Relaxed structures: TiMo5Ir2

In TiMo5Ir2, every Ti atom was replaced by Ni or Nb. Each began in the structure of TiMo5Ir2, and the atoms and the lattice relaxed within its symmetry.

NiMo5Ir2 (P-4m2), relaxed in PBEsol (VASP):
{"group": "P-4m2", "cell": {"a": 4.881, "c": 4.892}, "sites": [["Ir", "2g", 0, 0.5, 0.2477], ["Mo", "1c", 0.5, 0.5, 0.5], ["Mo", "4j", 0, 0.2527, 0.7612], ["Ni", "1b", 0.5, 0.5, 0]]}

NbMo5Ir2 (P-4m2), relaxed in r2SCAN (VASP):
{"group": "P-4m2", "cell": {"a": 4.999, "c": 5.007}, "sites": [["Ir", "2g", 0, 0.5, 0.2405], ["Mo", "1c", 0.5, 0.5, 0.5], ["Mo", "4j", 0, 0.25, 0.7422], ["Nb", "1b", 0.5, 0.5, 0]]}

NbMo5Ir2 (P-4m2), relaxed in PBEsol (VASP):
{"group": "P-4m2", "cell": {"a": 4.968, "c": 4.972}, "sites": [["Ir", "2g", 0, 0.5, 0.2434], ["Mo", "1c", 0.5, 0.5, 0.5], ["Mo", "4j", 0, 0.25, 0.7436], ["Nb", "1b", 0.5, 0.5, 0]]}

NiMo5Ir2 (P-4m2), held on the lattice of TiMo5Ir2, relaxed in r2SCAN (VASP):
{"group": "P-4m2", "cell": {"a": 4.986, "c": 4.946}, "sites": [["Ir", "2g", 0, 0.5, 0.2475], ["Mo", "1c", 0.5, 0.5, 0.5], ["Mo", "4j", 0, 0.2532, 0.7631], ["Ni", "1b", 0.5, 0.5, 0]]}

NiMo5Ir2 (P-4m2), held on the lattice of TiMo5Ir2, relaxed in PBEsol (VASP):
{"group": "P-4m2", "cell": {"a": 4.954, "c": 4.91}, "sites": [["Ir", "2g", 0, 0.5, 0.2487], ["Mo", "1c", 0.5, 0.5, 0.5], ["Mo", "4j", 0, 0.2525, 0.7626], ["Ni", "1b", 0.5, 0.5, 0]]}
